Relaxed structures: BSi2P

In BSi2P, a fraction x of the Si atoms was replaced by Ge. Every composition used one cell of 8 atoms with 4 of these sites, and the atoms and the lattice relaxed.

BSi2P (I-42d), relaxed in WC (GPAW):
{"group": "I-42d", "cell": {"a": 4.961, "c": 9.849}, "sites": [["B", "4a", 0, 0, 0], ["P", "4b", 0, 0, 0.5], ["Si", "8d", 0.2001, 0.75, 0.125]]}

BSi2P (I-42d), relaxed in MS-PBEl (VASP):
{"group": "I-42d", "cell": {"a": 4.98, "c": 9.896}, "sites": [["B", "4a", 0, 0, 0], ["P", "4b", 0, 0, 0.5], ["Si", "8d", 0.2027, 0.75, 0.125]]}

BSi2P (I-42d), relaxed in HSE12 (VASP):
{"group": "I-42d", "cell": {"a": 4.943, "c": 9.825}, "sites": [["B", "4a", 0, 0, 0], ["P", "4b", 0, 0, 0.5], ["Si", "8d", 0.2015, 0.75, 0.125]]}

BSi2P (I-42d), relaxed in LDA (CP2K):
{"group": "I-42d", "cell": {"a": 4.916, "c": 9.766}, "sites": [["B", "4a", 0, 0, 0], ["P", "4b", 0, 0, 0.5], ["Si", "8d", 0.1999, 0.75, 0.125]]}

B2Si3GeP2 (C2), relaxed in PBEsol (our DFT code):
{"group": "C2", "cell": {"a": 11.098, "b": 4.994, "c": 4.999, "beta": 116.69}, "sites": [["B", "4c", 0.1274, 0.12, 0.3844], ["Ge", "2a", 0, 0.3237, 0], ["P", "4c", 0.1271, 0.6312, 0.8723], ["Si", "2b", 0, 0.9237, 0.5], ["Si", "4c", 0.25, 0.8751, 0.2991]]}

B2Si3GeP2 (C2), relaxed in r2SCAN (our DFT code):
{"group": "C2", "cell": {"a": 11.125, "b": 5.006, "c": 5.01, "beta": 116.67}, "sites": [["B", "4c", 0.1275, 0.12, 0.3845], ["Ge", "2a", 0, 0.3246, 0], ["P", "4c", 0.1269, 0.6312, 0.8723], ["Si", "2b", 0, 0.9227, 0.5], ["Si", "4c", 0.25, 0.8752, 0.298]]}

B2Si3GeP2 (C2), relaxed in WC (GPAW):
{"group": "C2", "cell": {"a": 11.114, "b": 5.002, "c": 5.006, "beta": 116.68}, "sites": [["B", "4c", 0.1276, 0.1196, 0.3852], ["Ge", "2a", 0, 0.3235, 0], ["P", "4c", 0.1272, 0.6317, 0.8722], ["Si", "2b", 0, 0.9238, 0.5], ["Si", "4c", 0.25, 0.8752, 0.2991]]}

B2Si3GeP2 (C2), relaxed in MS-PBEl (VASP):
{"group": "C2", "cell": {"a": 11.157, "b": 5.022, "c": 5.023, "beta": 116.69}, "sites": [["B", "4c", 0.1278, 0.1201, 0.3859], ["Ge", "2a", 0, 0.3225, 0], ["P", "4c", 0.1267, 0.6315, 0.8728], ["Si", "2b", 0, 0.9215, 0.5], ["Si", "4c", 0.2499, 0.3764, 0.7037]]}

B2Si3GeP2 (C2), relaxed in LDA (CP2K):
{"group": "C2", "cell": {"a": 11.009, "b": 4.952, "c": 4.957, "beta": 116.69}, "sites": [["B", "4c", 0.127, 0.1206, 0.3831], ["Ge", "2a", 0, 0.3238, 0], ["P", "4c", 0.1269, 0.6306, 0.8726], ["Si", "2b", 0, 0.9238, 0.5], ["Si", "4c", 0.25, 0.8751, 0.2994]]}

BSiGeP (Cc), relaxed in PBEsol (our DFT code):
{"group": "Cc", "cell": {"a": 7.123, "b": 7.123, "c": 6.133, "beta": 125.39}, "sites": [["B", "4a", 0.13, 0.1181, 0.5001], ["Ge", "4a", 0.2754, 0.3496, 0.75], ["P", "4a", 0.1187, 0.3702, 0.9999], ["Si", "4a", 0.2259, 0.1011, 0.2501]]}

BSiGeP (Cc), relaxed in r2SCAN (our DFT code):
{"group": "Cc", "cell": {"a": 7.14, "b": 7.14, "c": 6.146, "beta": 125.38}, "sites": [["B", "4a", 0.13, 0.118, 0.5001], ["Ge", "4a", 0.2749, 0.3501, 0.75], ["P", "4a", 0.1187, 0.3704, 0.9999], ["Si", "4a", 0.2264, 0.1017, 0.25]]}

BSiGeP (Cc), relaxed in WC (GPAW):
{"group": "Cc", "cell": {"a": 7.137, "b": 7.137, "c": 6.143, "beta": 125.38}, "sites": [["B", "4a", 0.1196, 0.1175, 0.4999], ["Ge", "4a", 0.4745, 0.1505, 0.75], ["P", "4a", 0.1317, 0.37, 0.0001], ["Si", "4a", 0.0242, 0.1011, 0.75]]}

BSiGeP (Cc), relaxed in MS-PBEl (VASP):
{"group": "Cc", "cell": {"a": 7.159, "b": 7.16, "c": 6.163, "beta": 125.41}, "sites": [["B", "4a", 0.1298, 0.117, 0.5001], ["Ge", "4a", 0.2754, 0.3487, 0.7499], ["P", "4a", 0.1184, 0.3709, 0.9999], ["Si", "4a", 0.2264, 0.103, 0.2501]]}

BSiGeP (Cc), relaxed in HSE12 (VASP):
{"group": "Cc", "cell": {"a": 7.11, "b": 7.109, "c": 6.121, "beta": 125.36}, "sites": [["B", "4a", 0.12, 0.1181, 0.4999], ["Ge", "4a", 0.4752, 0.1497, 0.75], ["P", "4a", 0.1313, 0.3703, 0.0001], ["Si", "4a", 0.0235, 0.1018, 0.75]]}

BSiGeP (Cc), relaxed in LDA (CP2K):
{"group": "Cc", "cell": {"a": 7.059, "b": 7.059, "c": 6.079, "beta": 125.4}, "sites": [["B", "4a", 0.1294, 0.1189, 0.5], ["Ge", "4a", 0.2754, 0.3496, 0.7499], ["P", "4a", 0.1194, 0.3707, 0.9999], ["Si", "4a", 0.2259, 0.101, 0.2501]]}

B2SiGe3P2 (C2), relaxed in PBEsol (our DFT code):
{"group": "C2", "cell": {"a": 11.279, "b": 5.081, "c": 5.075, "beta": 116.67}, "sites": [["B", "4c", 0.1227, 0.8701, 0.8795], ["Ge", "2b", 0, 0.0749, 0.5], ["Ge", "4c", 0.25, 0.6251, 0.7999], ["P", "4c", 0.123, 0.3813, 0.3682], ["Si", "2a", 0, 0.6722, 0]]}

B2SiGe3P2 (C2), relaxed in r2SCAN (our DFT code):
{"group": "C2", "cell": {"a": 11.305, "b": 5.092, "c": 5.088, "beta": 116.65}, "sites": [["B", "4c", 0.1226, 0.8701, 0.8796], ["Ge", "2b", 0, 0.0761, 0.5], ["Ge", "4c", 0.25, 0.1251, 0.201], ["P", "4c", 0.1231, 0.3813, 0.3685], ["Si", "2a", 0, 0.671, 0]]}

B2SiGe3P2 (C2), relaxed in WC (GPAW):
{"group": "C2", "cell": {"a": 11.303, "b": 5.093, "c": 5.087, "beta": 116.66}, "sites": [["B", "4c", 0.1224, 0.8697, 0.8799], ["Ge", "2b", 0, 0.0748, 0.5], ["Ge", "4c", 0.25, 0.6251, 0.8002], ["P", "4c", 0.1229, 0.3817, 0.3679], ["Si", "2a", 0, 0.6722, 0]]}

B2SiGe3P2 (C2), relaxed in MS-PBEl (VASP):
{"group": "C2", "cell": {"a": 11.345, "b": 5.101, "c": 5.099, "beta": 116.65}, "sites": [["B", "4c", 0.1224, 0.8702, 0.8801], ["Ge", "2b", 0, 0.0747, 0.5], ["Ge", "4c", 0.2499, 0.1258, 0.1993], ["P", "4c", 0.1233, 0.3817, 0.3689], ["Si", "2a", 0, 0.6698, 0]]}

B2SiGe3P2 (C2), relaxed in LDA (CP2K):
{"group": "C2", "cell": {"a": 11.172, "b": 5.031, "c": 5.026, "beta": 116.68}, "sites": [["B", "4c", 0.123, 0.8707, 0.8791], ["Ge", "2b", 0, 0.0747, 0.5], ["Ge", "4c", 0.25, 0.6251, 0.7999], ["P", "4c", 0.1232, 0.3806, 0.3689], ["Si", "2a", 0, 0.6724, 0]]}

BGe2P (I-42d), relaxed in PBEsol (our DFT code):
{"group": "I-42d", "cell": {"a": 5.119, "c": 10.163}, "sites": [["B", "4a", 0, 0, 0], ["Ge", "8d", 0.2007, 0.75, 0.125], ["P", "4b", 0, 0, 0.5]]}

BGe2P (I-42d), relaxed in r2SCAN (our DFT code):
{"group": "I-42d", "cell": {"a": 5.13, "c": 10.187}, "sites": [["B", "4a", 0, 0, 0], ["Ge", "8d", 0.2018, 0.75, 0.125], ["P", "4b", 0, 0, 0.5]]}

BGe2P (I-42d), relaxed in WC (GPAW):
{"group": "I-42d", "cell": {"a": 5.132, "c": 10.191}, "sites": [["B", "4a", 0, 0, 0], ["Ge", "8d", 0.2005, 0.75, 0.125], ["P", "4b", 0, 0, 0.5]]}

BGe2P (I-42d), relaxed in MS-PBEl (VASP):
{"group": "I-42d", "cell": {"a": 5.139, "c": 10.251}, "sites": [["B", "4a", 0, 0, 0], ["Ge", "8d", 0.2015, 0.75, 0.125], ["P", "4b", 0, 0, 0.5]]}

BGe2P (I-42d), relaxed in LDA (CP2K):
{"group": "I-42d", "cell": {"a": 5.065, "c": 10.057}, "sites": [["B", "4a", 0, 0, 0], ["Ge", "8d", 0.2006, 0.75, 0.125], ["P", "4b", 0, 0, 0.5]]}
